Relaxed structures: Ti3CrPt12

One point defect at a time was put into Ti3CrPt12: Ti vacancy (site 1 of 2); Pt vacancy (site 3 of 5). The perfect cell has 32 atoms. Its lattice was held, and the atoms relaxed.

Ti3CrPt12 (P4/mmm), spin-polarized, relaxed in r2SCAN:
{"group": "P4/mmm", "cell": {"a": 3.917, "c": 15.674}, "sites": [["Cr", "1b", 0, 0, 0.5], ["Pt", "1c", 0.5, 0.5, 0], ["Pt", "1d", 0.5, 0.5, 0.5], ["Pt", "2h", 0.5, 0.5, 0.2484], ["Pt", "4i", 0, 0.5, 0.1241], ["Pt", "4i", 0, 0.5, 0.372], ["Ti", "1a", 0, 0, 0], ["Ti", "2g", 0, 0, 0.2546]]}

Ti3CrPt12 (P4/mmm), spin-polarized, relaxed in r2SCAN+rVV10:
{"group": "P4/mmm", "cell": {"a": 3.903, "c": 15.617}, "sites": [["Cr", "1b", 0, 0, 0.5], ["Pt", "1c", 0.5, 0.5, 0], ["Pt", "1d", 0.5, 0.5, 0.5], ["Pt", "2h", 0.5, 0.5, 0.2486], ["Pt", "4i", 0, 0.5, 0.1242], ["Pt", "4i", 0, 0.5, 0.3723], ["Ti", "1a", 0, 0, 0], ["Ti", "2g", 0, 0, 0.2545]]}

A neutral Ti vacancy (site 1 of 2) in Ti3CrPt12 (P4/mmm), 32-atom cell, spin-polarized, relaxed in r2SCAN:
{"group": "I4/mmm", "cell": {"a": 5.539, "c": 31.348}, "sites": [["Cr", "4e", 0, 0, 0.2498], ["Pt", "4c", 0, 0.5, 0], ["Pt", "4d", 0, 0.5, 0.25], ["Pt", "8g", 0, 0.5, 0.1238], ["Pt", "16m", 0.2493, 0.2493, 0.0614], ["Pt", "16m", 0.2497, 0.2497, 0.3143], ["Ti", "2b", 0, 0, 0.5], ["Ti", "4e", 0, 0, 0.1256], ["Ti", "4e", 0, 0, 0.3783]]}

A neutral Ti vacancy (site 1 of 2) in Ti3CrPt12 (P4/mmm), 32-atom cell, spin-polarized, relaxed in PBEsol:
{"group": "I4/mmm", "cell": {"a": 5.506, "c": 31.139}, "sites": [["Cr", "4e", 0, 0, 0.2498], ["Pt", "4c", 0, 0.5, 0], ["Pt", "4d", 0, 0.5, 0.25], ["Pt", "8g", 0, 0.5, 0.1243], ["Pt", "16m", 0.2492, 0.2492, 0.0616], ["Pt", "16m", 0.2497, 0.2497, 0.3135], ["Ti", "2b", 0, 0, 0.5], ["Ti", "4e", 0, 0, 0.1252], ["Ti", "4e", 0, 0, 0.3784]]}

A neutral Ti vacancy (site 1 of 2) in Ti3CrPt12 (P4/mmm), 32-atom cell, spin-polarized, relaxed in r2SCAN+rVV10:
{"group": "I4/mmm", "cell": {"a": 5.52, "c": 31.235}, "sites": [["Cr", "4e", 0, 0, 0.2498], ["Pt", "4c", 0, 0.5, 0], ["Pt", "4d", 0, 0.5, 0.25], ["Pt", "8g", 0, 0.5, 0.1238], ["Pt", "16m", 0.2491, 0.2491, 0.0613], ["Pt", "16m", 0.2496, 0.2496, 0.3142], ["Ti", "2b", 0, 0, 0.5], ["Ti", "4e", 0, 0, 0.1255], ["Ti", "4e", 0, 0, 0.3783]]}

A neutral Pt vacancy (site 3 of 5) in Ti3CrPt12 (P4/mmm), 32-atom cell, spin-polarized, relaxed in r2SCAN:
{"group": "I4mm", "cell": {"a": 5.539, "c": 31.348}, "sites": [["Cr", "4b", 0, 0.5, 0.2488], ["Pt", "2a", 0, 0, 0.0003], ["Pt", "2a", 0, 0, 0.1242], ["Pt", "2a", 0, 0, 0.2497], ["Pt", "2a", 0, 0, 0.3759], ["Pt", "2a", 0, 0, 0.5015], ["Pt", "2a", 0, 0, 0.7486], ["Pt", "2a", 0, 0, 0.8758], ["Pt", "8c", 0.2458, 0.2458, 0.6841], ["Pt", "8c", 0.2479, 0.2479, 0.5638], ["Pt", "8c", 0.2498, 0.2498, 0.4385], ["Pt", "8c", 0.25, 0.25, 0.3136], ["Ti", "4b", 0, 0.5, 0.0012], ["Ti", "4b", 0, 0.5, 0.1268], ["Ti", "4b", 0, 0.5, 0.3728]]}

A neutral Pt vacancy (site 3 of 5) in Ti3CrPt12 (P4/mmm), 32-atom cell, spin-polarized, relaxed in PBEsol:
{"group": "I4mm", "cell": {"a": 5.506, "c": 31.139}, "sites": [["Cr", "4b", 0, 0.5, 0.2489], ["Pt", "2a", 0, 0, 0.0003], ["Pt", "2a", 0, 0, 0.1247], ["Pt", "2a", 0, 0, 0.2496], ["Pt", "2a", 0, 0, 0.3754], ["Pt", "2a", 0, 0, 0.5015], ["Pt", "2a", 0, 0, 0.7486], ["Pt", "2a", 0, 0, 0.8754], ["Pt", "8c", 0.2462, 0.2462, 0.6849], ["Pt", "8c", 0.248, 0.248, 0.564], ["Pt", "8c", 0.2498, 0.2498, 0.4382], ["Pt", "8c", 0.25, 0.25, 0.3129], ["Ti", "4b", 0, 0.5, 0.0013], ["Ti", "4b", 0, 0.5, 0.1267], ["Ti", "4b", 0, 0.5, 0.3731]]}

A neutral Pt vacancy (site 3 of 5) in Ti3CrPt12 (P4/mmm), 32-atom cell, spin-polarized, relaxed in r2SCAN+rVV10:
{"group": "I4mm", "cell": {"a": 5.52, "c": 31.235}, "sites": [["Cr", "4b", 0, 0.5, 0.2488], ["Pt", "2a", 0, 0, 0.0003], ["Pt", "2a", 0, 0, 0.1243], ["Pt", "2a", 0, 0, 0.2497], ["Pt", "2a", 0, 0, 0.3758], ["Pt", "2a", 0, 0, 0.5015], ["Pt", "2a", 0, 0, 0.7487], ["Pt", "2a", 0, 0, 0.8757], ["Pt", "8c", 0.2458, 0.2458, 0.6842], ["Pt", "8c", 0.2478, 0.2478, 0.5639], ["Pt", "8c", 0.2498, 0.2498, 0.4384], ["Pt", "8c", 0.25, 0.25, 0.3135], ["Ti", "4b", 0, 0.5, 0.0012], ["Ti", "4b", 0, 0.5, 0.1268], ["Ti", "4b", 0, 0.5, 0.3729]]}
